Relaxed structures: CrAu8

In CrAu8, one Au atom in 24 (next to 10 Au and 2 Cr) was replaced by Pd or Pt. All runs used one cell of 27 atoms, in which the atoms and the lattice relaxed.

Pd substituting for Au (next to 10 Au and 2 Cr) in CrAu8 (I4/mmm), 1 in 24, spin-polarized, relaxed in r2SCAN:
{"group": "Fmm2", "cell": {"a": 12.247, "b": 12.266, "c": 12.376}, "sites": [["Au", "4a", 0, 0, 0.6635], ["Au", "8c", 0, 0.166, 0.1644], ["Au", "8c", 0, 0.1664, 0.8367], ["Au", "8d", 0.1618, 0, 0.4987], ["Au", "8d", 0.1645, 0, 0.1664], ["Au", "8d", 0.1658, 0, 0.835], ["Au", "16e", 0.1637, 0.1667, 0.0001], ["Au", "16e", 0.1639, 0.1657, 0.3348], ["Au", "16e", 0.1654, 0.1666, 0.6652], ["Cr", "4a", 0, 0, 0.0005], ["Cr", "8c", 0, 0.1656, 0.4988], ["Pd", "4a", 0, 0, 0.3357]]}

Pd substituting for Au (next to 10 Au and 2 Cr) in CrAu8 (I4/mmm), 1 in 24, spin-polarized, relaxed in PBEsol:
{"group": "Fmm2", "cell": {"a": 12.091, "b": 12.165, "c": 12.232}, "sites": [["Au", "4a", 0, 0, 0.3366], ["Au", "8c", 0, 0.1622, 0.501], ["Au", "8c", 0, 0.1642, 0.8336], ["Au", "8c", 0, 0.1656, 0.165], ["Au", "8d", 0.1662, 0, 0.8359], ["Au", "8d", 0.1665, 0, 0.1632], ["Au", "16e", 0.1658, 0.1641, 0.6652], ["Au", "16e", 0.1666, 0.1653, 0.3349], ["Au", "16e", 0.1668, 0.1633, 0.9999], ["Cr", "4a", 0, 0, 0.9995], ["Cr", "8d", 0.1651, 0, 0.5016], ["Pd", "4a", 0, 0, 0.6631]]}

Pt substituting for Au (next to 10 Au and 2 Cr) in CrAu8 (I4/mmm), 1 in 24, spin-polarized, relaxed in r2SCAN:
{"group": "Fmm2", "cell": {"a": 12.199, "b": 12.298, "c": 12.398}, "sites": [["Au", "4a", 0, 0, 0.664], ["Au", "8c", 0, 0.1664, 0.8367], ["Au", "8c", 0, 0.1669, 0.1637], ["Au", "8d", 0.1637, 0, 0.1667], ["Au", "8d", 0.1638, 0, 0.4998], ["Au", "8d", 0.1651, 0, 0.835], ["Au", "16e", 0.1633, 0.167, 0.9999], ["Au", "16e", 0.1644, 0.1658, 0.3345], ["Au", "16e", 0.1654, 0.1665, 0.6651], ["Cr", "4a", 0, 0, 0.0003], ["Cr", "8c", 0, 0.1639, 0.4976], ["Pt", "4a", 0, 0, 0.3388]]}

Pt substituting for Au (next to 10 Au and 2 Cr) in CrAu8 (I4/mmm), 1 in 24, spin-polarized, relaxed in PBEsol:
{"group": "Fmm2", "cell": {"a": 12.111, "b": 12.125, "c": 12.261}, "sites": [["Au", "4a", 0, 0, 0.6637], ["Au", "8c", 0, 0.1665, 0.8366], ["Au", "8c", 0, 0.1669, 0.1636], ["Au", "8d", 0.1636, 0, 0.1666], ["Au", "8d", 0.1642, 0, 0.5], ["Au", "8d", 0.165, 0, 0.835], ["Au", "16e", 0.1629, 0.1671, 0], ["Au", "16e", 0.1646, 0.1659, 0.3346], ["Au", "16e", 0.1653, 0.1665, 0.665], ["Cr", "4a", 0, 0, 0.0002], ["Cr", "8c", 0, 0.1635, 0.4973], ["Pt", "4a", 0, 0, 0.3399]]}
